Relaxed structures: Hf2Ti2GeSi7

In Hf2Ti2GeSi7, one Ge atom in 4 was replaced by Al, Zn or As. All runs used one cell of 48 atoms, in which the atoms and the lattice relaxed.

Hf2Ti2GeSi7 (C2), relaxed in r2SCAN+D3(BJ):
{"group": "C2", "cell": {"a": 8.688, "b": 8.434, "c": 4.91, "beta": 90.04}, "sites": [["Ge", "2a", 0, 0.8382, 0], ["Hf", "2a", 0, 0.4987, 0], ["Hf", "2b", 0, 0.0015, 0.5], ["Si", "2a", 0, 0.1638, 0], ["Si", "2b", 0, 0.3389, 0.5], ["Si", "2b", 0, 0.6567, 0.5], ["Si", "4c", 0.2466, 0.4082, 0.2584], ["Si", "4c", 0.25, 0.0937, 0.2483], ["Ti", "4c", 0.2483, 0.2492, 0.749]]}

Hf2Ti2GeSi7 (C2), relaxed in HSE06:
{"group": "C2", "cell": {"a": 8.708, "b": 8.497, "c": 4.935, "beta": 90.04}, "sites": [["Ge", "2a", 0, 0.8374, 0], ["Hf", "2a", 0, 0.4985, 0], ["Hf", "2b", 0, 0.0017, 0.5], ["Si", "2a", 0, 0.1645, 0], ["Si", "2b", 0, 0.3379, 0.5], ["Si", "2b", 0, 0.6584, 0.5], ["Si", "4c", 0.2468, 0.4089, 0.2584], ["Si", "4c", 0.25, 0.0928, 0.2478], ["Ti", "4c", 0.2481, 0.2491, 0.7488]]}

Al substituting for Ge in Hf2Ti2GeSi7 (C2), 1 in 4, relaxed in r2SCAN:
48
Lattice="0.0014 -8.4901 4.9408 -0.0014 -8.4901 -4.9408 8.7444 0 -4.9383" pbc="T T T"
Ti 6.617 -10.591 -6.196
Si 6.531 -7.705 -6.226
Si 6.564 -5.04 -6.171
Ge 8.741 -15.612 -4.941
Al 4.372 -11.342 -4.94
Hf 4.372 -8.433 -4.94
Si 4.372 -5.618 -4.94
Hf 8.742 -4.24 -4.94
Si 8.729 -1.394 -4.939
Ti 6.543 -14.854 -3.702
Si 6.57 -11.951 -3.688
Ti 2.126 -10.591 -3.683
Si 6.547 -9.309 -3.733
Si 2.212 -7.705 -3.653
Ti 6.54 -6.359 -3.696
Si 2.179 -5.04 -3.708
Si 6.59 -3.458 -3.668
Si 6.547 -0.803 -3.7
Si 4.372 -15.618 -2.478
Si -0.001 -11.381 -2.47
Si 4.369 -9.87 -2.531
Hf -0.001 -8.513 -2.47
Si 4.373 -7.127 -2.46
Si -0.001 -5.579 -2.47
Hf 4.369 -4.273 -2.492
Hf 4.376 -12.763 -2.446
Si 4.375 -1.38 -2.407
Si 2.155 -11.948 -1.27
Si 6.527 -7.711 -1.277
Si 2.174 -3.461 -1.25
Ti 2.204 -14.85 -1.242
Ti 6.57 -10.599 -1.244
Si 2.198 -9.293 -1.238
Ti 2.201 -6.364 -1.236
Si 6.541 -4.995 -1.208
Si 2.198 -0.819 -1.206
Hf 0.002 -12.73 0.002
Ge 4.373 -11.351 0.001
Si 0.015 -9.884 0.001
Hf 4.373 -8.479 0.001
Ge 0.003 -7.122 0.003
Si 4.373 -5.607 0.001
Ti 2.176 -10.599 1.246
Si 2.205 -4.995 1.21
Si 2.219 -7.711 1.28
Si 0.001 -11.386 2.47
Hf 0.001 -8.511 2.47
Si 0.001 -5.577 2.47

Al substituting for Ge in Hf2Ti2GeSi7 (C2), 1 in 4, relaxed in PBEsol:
48
Lattice="-0.0003 -8.4227 4.9151 0.0003 -8.4227 -4.9151 8.7232 0 -4.9156" pbc="T T T"
Ti 6.6 -10.509 -6.166
Si 6.518 -7.659 -6.191
Si 6.549 -4.983 -6.141
Ge 8.72 -15.479 -4.919
Al 4.362 -11.25 -4.915
Hf 4.362 -8.366 -4.915
Si 4.362 -5.58 -4.915
Hf 8.722 -4.205 -4.917
Si 8.709 -1.391 -4.917
Ti 6.529 -14.739 -3.685
Si 6.555 -11.872 -3.669
Ti 2.123 -10.509 -3.665
Si 6.533 -9.217 -3.715
Ti 6.525 -6.312 -3.679
Si 2.174 -4.983 -3.69
Si 6.571 -3.447 -3.654
Si 6.533 -0.78 -3.686
Si 2.205 -7.659 -3.64
Si 4.361 -15.482 -2.466
Si 0 -11.277 -2.458
Si 4.357 -9.797 -2.512
Hf 0 -8.442 -2.458
Si 0 -5.549 -2.458
Hf 4.358 -4.236 -2.48
Hf 4.365 -12.659 -2.435
Si 4.362 -7.06 -2.45
Si 4.367 -1.375 -2.403
Si 2.152 -11.87 -1.262
Si 6.513 -7.665 -1.27
Ti 2.198 -14.734 -1.236
Ti 6.552 -10.518 -1.239
Si 2.19 -9.203 -1.229
Ti 2.195 -6.316 -1.231
Si 6.526 -4.946 -1.207
Si 2.168 -3.449 -1.246
Si 2.19 -0.794 -1.201
Hf 0.002 -12.628 0.001
Ge 4.361 -11.252 0
Si 0.014 -9.813 0.002
Hf 4.361 -8.409 0
Ge 0.003 -7.056 0.003
Si 4.361 -5.575 0
Ti 2.171 -10.518 1.239
Si 2.197 -4.946 1.206
Si 2.21 -7.665 1.27
Si 0 -11.282 2.458
Hf 0 -8.44 2.458
Si 0 -5.546 2.458

Al substituting for Ge in Hf2Ti2GeSi7 (C2), 1 in 4, relaxed in r2SCAN+D3(BJ):
48
Lattice="0.0017 -8.4248 4.9104 -0.0017 -8.4248 -4.9104 8.704 0 -4.9074" pbc="T T T"
Ti 6.584 -10.51 -6.157
Si 6.501 -7.649 -6.186
Si 6.534 -4.998 -6.133
Ge 8.701 -15.491 -4.91
Al 4.351 -11.254 -4.909
Hf 4.351 -8.37 -4.909
Si 4.351 -5.576 -4.909
Hf 8.702 -4.209 -4.909
Si 8.69 -1.386 -4.908
Ti 6.514 -14.739 -3.679
Si 6.54 -11.863 -3.665
Ti 2.118 -10.51 -3.661
Si 6.516 -9.234 -3.709
Ti 6.51 -6.31 -3.673
Si 2.169 -4.998 -3.685
Si 6.517 -0.793 -3.677
Si 2.202 -7.649 -3.632
Si 6.559 -3.435 -3.645
Si 4.351 -15.496 -2.462
Si -0.001 -11.291 -2.455
Si 4.348 -9.794 -2.513
Hf -0.001 -8.447 -2.455
Si -0.001 -5.539 -2.455
Hf 4.348 -4.239 -2.476
Hf 4.356 -12.664 -2.431
Si 4.353 -7.071 -2.445
Si 4.356 -1.369 -2.394
Si 2.145 -11.86 -1.262
Si 6.497 -7.654 -1.268
Ti 2.193 -14.735 -1.234
Ti 6.539 -10.518 -1.235
Si 2.187 -9.218 -1.23
Ti 2.19 -6.315 -1.228
Si 6.511 -4.955 -1.201
Si 2.164 -3.438 -1.242
Si 2.187 -0.809 -1.199
Hf 0.002 -12.633 0.002
Ge 4.353 -11.263 0.002
Si 0.014 -9.81 0.001
Hf 4.353 -8.414 0.002
Ge 0.003 -7.066 0.003
Si 4.353 -5.566 0.002
Ti 2.167 -10.518 1.238
Si 2.195 -4.955 1.204
Si 2.208 -7.654 1.271
Si 0.001 -11.295 2.455
Hf 0.001 -8.444 2.455
Si 0.001 -5.536 2.455

Al substituting for Ge in Hf2Ti2GeSi7 (C2), 1 in 4, relaxed in HSE06:
48
Lattice="0.0005 -8.4898 4.9371 -0.0005 -8.4898 -4.9371 8.7246 0 -4.9362" pbc="T T T"
Ti 6.604 -10.591 -6.193
Si 6.518 -7.714 -6.221
Si 6.55 -5.026 -6.167
Ge 8.721 -15.602 -4.939
Al 4.362 -11.338 -4.937
Hf 4.362 -8.429 -4.937
Si 4.362 -5.623 -4.937
Hf 8.723 -4.238 -4.938
Si 8.71 -1.402 -4.937
Ti 6.528 -14.855 -3.699
Si 6.556 -11.958 -3.685
Ti 2.12 -10.591 -3.68
Si 6.533 -9.296 -3.733
Si 2.206 -7.714 -3.652
Ti 6.524 -6.361 -3.693
Si 2.174 -5.026 -3.707
Si 6.573 -3.468 -3.668
Si 6.532 -0.794 -3.7
Si 4.361 -15.604 -2.477
Si 0 -11.367 -2.469
Si 4.358 -9.883 -2.527
Hf 0 -8.513 -2.469
Si 4.363 -7.114 -2.459
Si 0 -5.595 -2.469
Hf 4.359 -4.274 -2.491
Hf 4.366 -12.763 -2.445
Si 4.367 -1.393 -2.409
Si 2.151 -11.958 -1.268
Si 6.513 -7.725 -1.276
Si 2.169 -3.469 -1.252
Ti 2.201 -14.851 -1.243
Ti 6.555 -10.599 -1.244
Si 2.192 -9.283 -1.236
Ti 2.197 -6.365 -1.237
Si 6.527 -4.986 -1.207
Si 2.191 -0.806 -1.204
Hf 0.002 -12.728 0.002
Ge 4.363 -11.342 0
Si 0.015 -9.892 0.001
Hf 4.363 -8.476 0
Ge 0.003 -7.113 0.003
Si 4.363 -5.621 0
Ti 2.17 -10.599 1.245
Si 2.199 -4.986 1.208
Si 2.212 -7.725 1.277
Si 0 -11.374 2.469
Hf 0 -8.51 2.469
Si 0 -5.592 2.469

Zn substituting for Ge in Hf2Ti2GeSi7 (C2), 1 in 4, relaxed in r2SCAN:
48
Lattice="0.0027 -8.4852 4.9415 -0.0027 -8.4852 -4.9415 8.7487 0 -4.9367" pbc="T T T"
Ti 6.626 -10.588 -6.191
Si 6.531 -7.703 -6.224
Si 6.564 -5.032 -6.173
Ge 8.745 -15.601 -4.939
Zn 4.373 -11.339 -4.939
Hf 4.373 -8.435 -4.939
Si 4.373 -5.617 -4.939
Hf 8.744 -4.237 -4.937
Si 8.73 -1.392 -4.939
Ti 6.544 -14.846 -3.7
Si 6.572 -11.927 -3.697
Ti 2.12 -10.588 -3.687
Si 6.553 -9.304 -3.732
Si 2.215 -7.703 -3.654
Ti 6.541 -6.352 -3.695
Si 2.182 -5.032 -3.705
Si 6.59 -3.454 -3.664
Si 6.546 -0.803 -3.694
Si 4.372 -15.61 -2.477
Si -0.001 -11.377 -2.471
Si 4.377 -9.877 -2.545
Hf -0.001 -8.508 -2.471
Si 4.376 -7.124 -2.46
Si -0.001 -5.574 -2.471
Hf 4.371 -4.268 -2.487
Hf 4.378 -12.754 -2.45
Si 4.372 -1.392 -2.392
Si 2.158 -11.939 -1.273
Si 6.529 -7.71 -1.273
Ti 2.207 -14.837 -1.241
Ti 6.571 -10.594 -1.242
Si 2.202 -9.288 -1.243
Ti 2.205 -6.361 -1.237
Si 6.543 -4.992 -1.201
Si 2.177 -3.442 -1.239
Si 2.196 -0.819 -1.205
Hf 0.005 -12.722 0
Ge 4.376 -11.35 0.002
Si 0.019 -9.878 0.002
Hf 4.376 -8.481 0.002
Ge 0.004 -7.115 0.003
Si 4.376 -5.594 0.002
Ti 2.18 -10.594 1.247
Si 2.208 -4.992 1.206
Si 2.223 -7.71 1.278
Si 0.001 -11.387 2.471
Hf 0.001 -8.504 2.471
Si 0.001 -5.572 2.471

Zn substituting for Ge in Hf2Ti2GeSi7 (C2), 1 in 4, relaxed in PBEsol:
48
Lattice="0.0004 -8.4169 4.9145 -0.0004 -8.4169 -4.9145 8.7264 0 -4.9138" pbc="T T T"
Ti 6.607 -10.506 -6.161
Si 6.518 -7.656 -6.189
Si 6.548 -4.974 -6.143
Ge 8.723 -15.467 -4.916
Zn 4.363 -11.247 -4.914
Hf 4.363 -8.37 -4.914
Si 4.363 -5.579 -4.914
Hf 8.723 -4.202 -4.914
Si 8.708 -1.389 -4.916
Ti 6.528 -14.729 -3.683
Si 6.552 -11.846 -3.684
Ti 2.119 -10.506 -3.668
Si 6.539 -9.21 -3.714
Ti 6.526 -6.304 -3.68
Si 2.178 -4.974 -3.685
Si 6.53 -0.781 -3.68
Si 2.208 -7.656 -3.639
Si 6.572 -3.443 -3.65
Si 4.361 -15.471 -2.464
Si 0 -11.272 -2.457
Si 4.366 -9.804 -2.528
Hf 0 -8.438 -2.457
Si 0 -5.544 -2.457
Hf 4.36 -4.229 -2.474
Hf 4.366 -12.646 -2.44
Si 4.365 -7.054 -2.449
Si 4.36 -1.387 -2.385
Si 2.155 -11.86 -1.264
Si 6.514 -7.664 -1.266
Ti 2.2 -14.721 -1.234
Ti 6.553 -10.513 -1.239
Si 2.196 -9.198 -1.234
Ti 2.199 -6.313 -1.231
Si 6.529 -4.945 -1.203
Si 2.175 -3.429 -1.23
Si 2.188 -0.793 -1.2
Hf 0.004 -12.618 0
Ge 4.363 -11.248 0
Si 0.018 -9.806 0.002
Hf 4.363 -8.407 0
Ge 0.004 -7.05 0.002
Si 4.363 -5.552 0
Ti 2.173 -10.513 1.239
Si 2.198 -4.945 1.203
Si 2.212 -7.664 1.267
Si 0 -11.283 2.457
Hf 0 -8.433 2.457
Si 0 -5.542 2.457

Zn substituting for Ge in Hf2Ti2GeSi7 (C2), 1 in 4, relaxed in r2SCAN+D3(BJ):
48
Lattice="0.003 -8.4183 4.9107 -0.003 -8.4183 -4.9107 8.7076 0 -4.9053" pbc="T T T"
Ti 6.592 -10.505 -6.151
Si 6.5 -7.646 -6.183
Si 6.533 -4.988 -6.135
Ge 8.704 -15.476 -4.908
Zn 4.352 -11.249 -4.908
Hf 4.352 -8.372 -4.908
Si 4.352 -5.575 -4.908
Hf 8.703 -4.204 -4.906
Si 8.689 -1.383 -4.908
Ti 6.514 -14.729 -3.676
Si 6.541 -11.837 -3.674
Ti 2.113 -10.505 -3.665
Si 6.522 -9.227 -3.707
Ti 6.511 -6.302 -3.672
Si 2.172 -4.988 -3.681
Si 6.516 -0.793 -3.671
Si 2.205 -7.646 -3.633
Si 6.559 -3.43 -3.641
Si 4.352 -15.485 -2.461
Si -0.002 -11.285 -2.455
Si 4.356 -9.798 -2.526
Hf -0.002 -8.44 -2.455
Si -0.002 -5.533 -2.455
Hf 4.35 -4.234 -2.47
Hf 4.357 -12.653 -2.435
Si 4.356 -7.067 -2.445
Si 4.351 -1.38 -2.38
Si 2.148 -11.848 -1.265
Si 6.499 -7.652 -1.263
Ti 2.196 -14.72 -1.233
Ti 6.541 -10.511 -1.233
Si 2.191 -9.211 -1.234
Ti 2.194 -6.31 -1.229
Si 6.514 -4.951 -1.195
Si 2.166 -3.419 -1.231
Si 2.185 -0.809 -1.198
Hf 0.005 -12.623 0
Ge 4.355 -11.26 0.003
Si 0.018 -9.802 0.002
Hf 4.355 -8.414 0.003
Ge 0.003 -7.058 0.003
Si 4.355 -5.55 0.003
Ti 2.17 -10.511 1.239
Si 2.197 -4.951 1.2
Si 2.212 -7.652 1.269
Si 0.002 -11.294 2.455
Hf 0.002 -8.436 2.455
Si 0.002 -5.531 2.455

Zn substituting for Ge in Hf2Ti2GeSi7 (C2), 1 in 4, relaxed in HSE06:
48
Lattice="0.0018 -8.4855 4.9386 -0.0018 -8.4855 -4.9386 8.7313 0 -4.9354" pbc="T T T"
Ti 6.62 -10.586 -6.193
Si 6.519 -7.713 -6.223
Si 6.552 -5.017 -6.17
Ge 8.728 -15.594 -4.939
Zn 4.365 -11.333 -4.937
Hf 4.365 -8.426 -4.937
Si 4.365 -5.621 -4.937
Hf 8.726 -4.237 -4.935
Si 8.711 -1.401 -4.938
Ti 6.53 -14.848 -3.698
Si 6.564 -11.936 -3.689
Ti 2.11 -10.586 -3.681
Si 6.539 -9.297 -3.734
Si 2.21 -7.713 -3.651
Ti 6.526 -6.353 -3.693
Si 2.177 -5.017 -3.704
Si 6.576 -3.461 -3.664
Si 6.533 -0.795 -3.695
Si 4.363 -15.597 -2.478
Si -0.001 -11.366 -2.469
Si 4.367 -9.89 -2.542
Hf -0.001 -8.509 -2.469
Si 4.368 -7.112 -2.458
Si -0.001 -5.592 -2.469
Hf 4.362 -4.272 -2.489
Hf 4.369 -12.757 -2.446
Si 4.365 -1.405 -2.393
Si 2.155 -11.946 -1.271
Si 6.517 -7.724 -1.272
Ti 2.205 -14.839 -1.243
Ti 6.559 -10.594 -1.243
Si 2.198 -9.28 -1.241
Ti 2.201 -6.363 -1.237
Si 6.53 -4.979 -1.199
Si 2.167 -3.451 -1.247
Si 2.192 -0.811 -1.201
Hf 0.005 -12.723 0
Ge 4.367 -11.34 0.002
Si 0.02 -9.886 0.003
Hf 4.367 -8.478 0.002
Ge 0.004 -7.108 0.003
Si 4.367 -5.611 0.002
Ti 2.174 -10.594 1.247
Si 2.203 -4.979 1.202
Si 2.216 -7.724 1.275
Si 0.001 -11.376 2.469
Hf 0.001 -8.504 2.469
Si 0.001 -5.588 2.469

As substituting for Ge in Hf2Ti2GeSi7 (C2), 1 in 4, relaxed in r2SCAN:
48
Lattice="0.0061 -8.4994 4.9421 -0.0061 -8.4994 -4.9421 8.7127 0 -4.9312" pbc="T T T"
Ti 6.522 -10.619 -6.164
Si 6.501 -7.714 -6.206
Si 6.526 -5.054 -6.155
As 4.353 -11.397 -4.937
Si 8.706 -9.887 -4.932
Hf 4.353 -8.525 -4.937
Ge 8.71 -7.124 -4.933
Si 4.353 -5.652 -4.937
Hf 8.711 -4.236 -4.929
Ti 6.519 -14.859 -3.691
Ti 2.185 -10.619 -3.709
Si 6.543 -9.288 -3.696
Si 2.206 -7.714 -3.667
Ti 6.52 -6.362 -3.694
Si 2.181 -5.054 -3.718
Si 6.56 -3.468 -3.651
Si 6.542 -0.795 -3.714
Si 6.59 -11.972 -3.625
Si 4.357 -15.632 -2.458
Hf 4.356 -12.756 -2.484
Si -0.003 -11.378 -2.471
Hf -0.003 -8.51 -2.471
Si 4.355 -7.133 -2.473
Si -0.003 -5.578 -2.471
Si 4.356 -1.302 -2.501
Si 4.357 -9.802 -2.43
Hf 4.357 -4.257 -2.447
Si 2.152 -11.968 -1.28
Si 6.509 -7.708 -1.269
Si 2.123 -3.473 -1.306
Ti 2.192 -14.861 -1.237
Ti 6.555 -10.616 -1.229
Si 2.171 -9.294 -1.217
Ti 2.193 -6.359 -1.24
Si 6.547 -5.075 -1.225
Si 2.17 -0.788 -1.235
Ge 0.002 -15.624 0.002
Hf 0.001 -12.736 -0.002
Ge 4.359 -11.385 0.005
Hf 4.359 -8.492 0.005
Si 4.359 -5.67 0.005
Si 0.007 -1.387 0
Ti 2.164 -10.616 1.24
Si 2.171 -5.075 1.236
Si 2.209 -7.708 1.28
Si 0.003 -11.365 2.471
Hf 0.003 -8.511 2.471
Si 0.003 -5.576 2.471

As substituting for Ge in Hf2Ti2GeSi7 (C2), 1 in 4, relaxed in PBEsol:
48
Lattice="0.0044 -8.4269 4.9153 -0.0044 -8.4269 -4.9153 8.6938 0 -4.9074" pbc="T T T"
Si 6.489 -7.666 -6.173
Ti 6.508 -10.531 -6.133
Si 6.512 -4.994 -6.122
As 4.345 -11.289 -4.911
Si 8.687 -9.809 -4.908
Hf 4.345 -8.451 -4.911
Ge 8.692 -7.054 -4.909
Si 4.345 -5.612 -4.911
Hf 8.692 -4.198 -4.906
Ti 6.506 -14.734 -3.673
Ti 2.182 -10.531 -3.69
Si 6.529 -9.192 -3.679
Si 2.2 -7.666 -3.65
Ti 6.507 -6.31 -3.675
Si 2.178 -4.994 -3.701
Si 6.528 -0.771 -3.696
Si 6.571 -11.886 -3.613
Si 6.545 -3.454 -3.636
Hf 4.346 -12.645 -2.472
Si -0.002 -11.268 -2.458
Hf -0.002 -8.434 -2.458
Si 4.346 -7.059 -2.46
Si -0.002 -5.544 -2.458
Si 4.346 -1.31 -2.487
Si 4.348 -15.486 -2.447
Si 4.348 -9.737 -2.421
Hf 4.348 -4.218 -2.436
Si 2.149 -11.881 -1.271
Si 6.496 -7.659 -1.261
Si 2.122 -3.459 -1.294
Ti 2.187 -14.737 -1.232
Ti 6.539 -10.528 -1.225
Si 2.166 -9.198 -1.211
Ti 2.188 -6.307 -1.235
Si 6.531 -5.012 -1.218
Si 2.165 -0.766 -1.228
Ge 0.002 -15.481 0.002
Hf 0.002 -12.625 -0.002
Ge 4.349 -11.28 0.004
Hf 4.349 -8.419 0.004
Si 4.349 -5.626 0.004
Si 0.007 -1.382 0.001
Ti 2.159 -10.528 1.233
Si 2.167 -5.012 1.226
Si 2.202 -7.659 1.269
Si 0.002 -11.256 2.458
Hf 0.002 -8.434 2.458
Si 0.002 -5.543 2.458

As substituting for Ge in Hf2Ti2GeSi7 (C2), 1 in 4, relaxed in r2SCAN+D3(BJ):
48
Lattice="0.0056 -8.4343 4.9119 -0.0056 -8.4343 -4.9119 8.6729 0 -4.9019" pbc="T T T"
Si 6.471 -7.659 -6.168
Ti 6.493 -10.538 -6.128
Si 6.496 -5.012 -6.118
As 4.334 -11.308 -4.907
Si 8.666 -9.813 -4.902
Hf 4.334 -8.459 -4.907
Ge 8.671 -7.068 -4.904
Si 4.334 -5.611 -4.907
Hf 8.672 -4.204 -4.9
Ti 6.49 -14.745 -3.669
Ti 2.175 -10.538 -3.686
Si 6.513 -9.213 -3.674
Ti 6.491 -6.314 -3.672
Si 2.171 -5.012 -3.696
Si 6.512 -0.785 -3.692
Si 6.559 -11.884 -3.605
Si 2.196 -7.659 -3.645
Si 6.53 -3.445 -3.631
Hf 4.336 -12.657 -2.469
Si -0.003 -11.287 -2.456
Hf -0.003 -8.444 -2.456
Si 4.336 -7.075 -2.458
Si -0.003 -5.537 -2.456
Si 4.336 -1.296 -2.486
Si 4.337 -15.509 -2.444
Si 4.337 -9.73 -2.416
Hf 4.337 -4.223 -2.433
Si 2.143 -11.88 -1.271
Si 6.48 -7.653 -1.261
Si 2.114 -3.449 -1.296
Ti 2.182 -14.748 -1.23
Ti 6.524 -10.535 -1.222
Si 2.161 -9.22 -1.21
Ti 2.183 -6.311 -1.233
Si 6.517 -5.031 -1.218
Si 2.16 -0.779 -1.228
Ge 0.002 -15.502 0.002
Hf 0.001 -12.639 -0.002
Ge 4.339 -11.297 0.005
Hf 4.339 -8.427 0.005
Si 4.339 -5.628 0.005
Si 0.007 -1.379 0.001
Ti 2.154 -10.535 1.232
Si 2.161 -5.031 1.228
Si 2.199 -7.653 1.271
Si 0.003 -11.275 2.456
Hf 0.003 -8.444 2.456
Si 0.003 -5.536 2.456

As substituting for Ge in Hf2Ti2GeSi7 (C2), 1 in 4, relaxed in HSE06:
48
Lattice="0.0049 -8.4965 4.9359 -0.0049 -8.4965 -4.9359 8.6938 0 -4.9271" pbc="T T T"
Ti 6.507 -10.616 -6.158
Si 6.488 -7.721 -6.199
Si 6.512 -5.043 -6.146
As 4.344 -11.386 -4.932
Si 8.687 -9.889 -4.928
Hf 4.344 -8.525 -4.932
Ge 8.691 -7.113 -4.929
Si 4.344 -5.659 -4.932
Hf 8.692 -4.232 -4.926
Ti 6.504 -14.854 -3.687
Ti 2.182 -10.616 -3.705
Si 6.529 -9.273 -3.695
Si 2.201 -7.721 -3.664
Ti 6.505 -6.36 -3.69
Si 2.177 -5.043 -3.717
Si 6.528 -0.782 -3.713
Si 6.572 -11.977 -3.626
Si 6.545 -3.478 -3.649
Si 4.348 -15.616 -2.456
Hf 4.346 -12.75 -2.483
Si -0.002 -11.363 -2.468
Hf -0.002 -8.507 -2.468
Si 4.346 -7.12 -2.471
Si -0.002 -5.592 -2.468
Si 4.346 -1.318 -2.499
Si 4.348 -9.815 -2.428
Hf 4.347 -4.254 -2.444
Si 2.149 -11.974 -1.278
Si 6.496 -7.713 -1.267
Si 2.121 -3.481 -1.301
Ti 2.189 -14.857 -1.237
Ti 6.542 -10.613 -1.23
Si 2.166 -9.279 -1.214
Ti 2.19 -6.357 -1.24
Si 6.532 -5.062 -1.222
Si 2.165 -0.777 -1.232
Ge 0.002 -15.609 0.002
Hf 0.001 -12.729 -0.002
Ge 4.349 -11.374 0.004
Hf 4.349 -8.489 0.004
Si 4.349 -5.672 0.004
Si 0.007 -1.392 0.001
Ti 2.157 -10.613 1.239
Si 2.167 -5.062 1.231
Si 2.203 -7.713 1.276
Si 0.002 -11.351 2.468
Hf 0.002 -8.508 2.468
Si 0.002 -5.59 2.468
